Computed properties of Li2HgSiSSe3 (P1)

This crystal was derived from Cu2HgSiSSe3 (Cm) by replacing Cu by Li, then rearranging the Li and Hg atoms into a pattern of space group P1.

VASP relaxed the cell in HSE06, with PBE PAW potentials (Li_sv, Si, S, Se, Hg), a 520 eV cutoff, Gaussian smearing of 0.02 eV, 25% exact exchange screened at 0.2 1/Å, and energies, forces and stresses corrected to twice the k-points along each axis by r2SCAN's change. A copy was also relaxed with r2SCAN (VASP).

Computing times, on virtual CPUs of a shared Intel Xeon server
Method | k-points | One run
HSE06 (VASP) | 3×3×2 | 5.8 min on 16 CPUs
r2SCAN (VASP) | 4×4×3 | 5.2 min on 4 CPUs
TASK (VASP) | 4×4×3 | 6.2 min on 4 CPUs
PBE0 (VASP) | 2×2×2 | 3.5 min on 8 CPUs
One run is the wall time to compute the 16-atom cell from scratch, at fixed geometry with those k-points, plus any analysis of its bands, orbitals and charges, which differs between methods. Semilocal runs correct the energies, forces and stresses of HSE06 (VASP) for a coarse k-mesh, and a single run's time leaves them out.

Spin-orbit coupling is left out of the properties listed below, though the crystal holds Hg. The formation energy's elemental references include the S8 molecule. The HSE06 k-mesh is coarse, which can put its gap about 0.05 eV off.

The crystal is triclinic (P1). Its primitive cell in extended XYZ format, in Å:
16
Lattice="-0.0675 -4.0719 -5.6084 -0.0522 4.0894 -5.621 8.1141 0.015 -0.0116" pbc="T T T"
Si 6.085 0.005 -8.496
Si 2.082 0.036 -2.948
S 7.827 0.08 -9.769
S 3.771 0.031 -4.173
Li 4.052 1.938 -5.563
Li 7.999 -2.103 -5.688
Li 4.026 -1.844 -5.646
Li 5.906 0.134 -2.924
Hg 7.964 1.995 -5.665
Hg 2.118 -0.06 -8.497
Se 4.328 0.06 -9.98
Se 0.137 -0.127 -4.12
Se 1.962 -2.293 -7.083
Se 5.914 1.933 -7.282
Se 2.08 2.297 -7.145
Se 6.017 -1.786 -7.173

Property | HSE06 | r2SCAN
Band gap (eV) | 2.13 | 1.53
Formation energy (eV/atom) | −0.857 | −0.876
Volume per atom (Å³) | 23.24 | 23.28

In HSE06 the gap is direct in this ordered cell; the valence edge is mainly Se p. PBE0 typically makes a semiconductor's gap 0.5 eV too wide. The hybrid PBE0 in the program VASP disagrees on the band gap, giving 2.81 eV.

At 0 K, the machine-learned potential PET-OMat-S finds no imaginary vibration at the zone centre. In HSE06 another ordering, of space group Cm, lies 8 meV/atom lower.